Relaxed structures: Pd4CuAl3

In Pd4CuAl3, every Al atom was replaced by Si or In. Each began in the structure of Pd4CuAl3, and the atoms and the lattice relaxed within its symmetry.

Pd4CuAl3 (P4/mmm), relaxed in PBEsol (our DFT code):
{"group": "P4/mmm", "cell": {"a": 3.025, "c": 12.021}, "sites": [["Al", "1d", 0.5, 0.5, 0.5], ["Al", "2h", 0.5, 0.5, 0.2422], ["Cu", "1c", 0.5, 0.5, 0], ["Pd", "2g", 0, 0, 0.1245], ["Pd", "2g", 0, 0, 0.3724]]}

Pd4CuAl3 (P4/mmm), relaxed in r2SCAN+SOC (our DFT code):
{"group": "P4/mmm", "cell": {"a": 3.031, "c": 12.103}, "sites": [["Al", "1d", 0.5, 0.5, 0.5], ["Al", "2h", 0.5, 0.5, 0.2431], ["Cu", "1c", 0.5, 0.5, 0], ["Pd", "2g", 0, 0, 0.1254], ["Pd", "2g", 0, 0, 0.3729]]}

Pd4CuAl3 (P4/mmm), relaxed in vdW-DF2 (SIESTA):
{"group": "P4/mmm", "cell": {"a": 3.149, "c": 12.607}, "sites": [["Al", "1d", 0.5, 0.5, 0.5], ["Al", "2h", 0.5, 0.5, 0.2435], ["Cu", "1c", 0.5, 0.5, 0], ["Pd", "2g", 0, 0, 0.1287], ["Pd", "2g", 0, 0, 0.374]]}

Pd4CuSi3 (P4/mmm), relaxed in PBEsol (our DFT code):
{"group": "P4/mmm", "cell": {"a": 3.031, "c": 11.776}, "sites": [["Cu", "1c", 0.5, 0.5, 0], ["Pd", "2g", 0, 0, 0.1322], ["Pd", "2g", 0, 0, 0.3765], ["Si", "1d", 0.5, 0.5, 0.5], ["Si", "2h", 0.5, 0.5, 0.2388]]}

Pd4CuSi3 (P4/mmm), relaxed in r2SCAN+SOC (our DFT code):
{"group": "P4/mmm", "cell": {"a": 3.04, "c": 11.863}, "sites": [["Cu", "1c", 0.5, 0.5, 0], ["Pd", "2g", 0, 0, 0.1333], ["Pd", "2g", 0, 0, 0.3772], ["Si", "1d", 0.5, 0.5, 0.5], ["Si", "2h", 0.5, 0.5, 0.2387]]}

Pd4CuIn3 (P4/mmm), relaxed in r2SCAN+SOC (our DFT code):
{"group": "P4/mmm", "cell": {"a": 3.222, "c": 12.584}, "sites": [["Cu", "1c", 0.5, 0.5, 0], ["In", "1d", 0.5, 0.5, 0.5], ["In", "2h", 0.5, 0.5, 0.2339], ["Pd", "2g", 0, 0, 0.1104], ["Pd", "2g", 0, 0, 0.3657]]}

Pd4CuIn3 (P4/mmm), relaxed in vdW-DF2 (SIESTA):
{"group": "P4/mmm", "cell": {"a": 3.388, "c": 13.273}, "sites": [["Cu", "1c", 0.5, 0.5, 0], ["In", "1d", 0.5, 0.5, 0.5], ["In", "2h", 0.5, 0.5, 0.2327], ["Pd", "2g", 0, 0, 0.1094], ["Pd", "2g", 0, 0, 0.363]]}

Pd4CuIn3 (P4/mmm), held on the lattice of Pd4CuAl3, relaxed in r2SCAN (our DFT code):
{"group": "P4/mmm", "cell": {"a": 3.032, "c": 12.103}, "sites": [["Cu", "1c", 0.5, 0.5, 0], ["In", "1d", 0.5, 0.5, 0.5], ["In", "2h", 0.5, 0.5, 0.2357], ["Pd", "2g", 0, 0, 0.11], ["Pd", "2g", 0, 0, 0.367]]}

Pd4CuIn3 (P4/mmm), held on the lattice of Pd4CuAl3, relaxed in PBEsol (our DFT code):
{"group": "P4/mmm", "cell": {"a": 3.025, "c": 12.021}, "sites": [["Cu", "1c", 0.5, 0.5, 0], ["In", "1d", 0.5, 0.5, 0.5], ["In", "2h", 0.5, 0.5, 0.2357], ["Pd", "2g", 0, 0, 0.1101], ["Pd", "2g", 0, 0, 0.3669]]}

Pd4CuIn3 (P4/mmm), held on the lattice of Pd4CuAl3, relaxed in r2SCAN+SOC (our DFT code):
{"group": "P4/mmm", "cell": {"a": 3.031, "c": 12.104}, "sites": [["Cu", "1c", 0.5, 0.5, 0], ["In", "1d", 0.5, 0.5, 0.5], ["In", "2h", 0.5, 0.5, 0.2357], ["Pd", "2g", 0, 0, 0.11], ["Pd", "2g", 0, 0, 0.367]]}
